Hexagonal CAs2N from first principles

This crystal was derived from CSb2N (P-6m2; itself made from NbN by substitution) by replacing Sb by As.

The geometry is from PBE (VASP, 520 eV cutoff) under symmetry constraints. Values from the machine-learned potential PET-MAD-S 1.6 and SCAN (VASP) follow a separate relaxation.

Computing times, on virtual CPUs of a shared server
Method | k-points | One run
PBE (VASP) | 14×14×6 | 38 s on 1 CPU
SCAN (VASP) | 14×14×6 | 2.6 min on 1 CPU
PET-MAD-S 1.6 | n/a | 1.4 s on 1 CPU
One run is the wall time to compute the 4-atom cell from scratch, at fixed geometry with those k-points, plus any analysis of its bands, orbitals and charges, which differs between methods.

A machine-learned potential finds that this structure, once disturbed, distorts and gains at least 658 meV per atom. The density of states is a broadened average over interpolated bands, and can be 20% or more from the value at the Fermi level itself. The formation energy's elemental references include diamond-cubic C. The Fermi velocity is from interpolated bands, which at times puts it 10 to 20% too low.

Formation energy (eV/atom): PBE gives 1.486, PET-MAD-S 1.6 gives 1.582, SCAN gives 1.505
Volume per atom (Å³): PBE gives 11.87, PET-MAD-S 1.6 gives 11.61, SCAN gives 11.61
Density of states at E_F (states/eV per atom): PBE gives 0.32, SCAN gives 0.29
Highest phonon at Γ (cm⁻¹): PBE gives 338, PET-MAD-S 1.6 gives 356
Mean Fermi velocity (10⁵ m/s): PBE gives 9.1, SCAN gives 9.9

It has no band gap in PBE.

At 0 K, PBE finds it unstable, with imaginary vibration at the zone centre (down to 403i cm⁻¹). In PBE it is unstable against its elements.

The crystal is hexagonal (P-6m2). Its primitive cell in fractional coordinates:
a, b, c = 3.065, 3.065, 5.838 Å; α, β, γ = 90°, 90°, 120°
C 0 0 0.5
N 0 0 0
As 0.3333 0.6667 0.2595
As 0.3333 0.6667 0.7405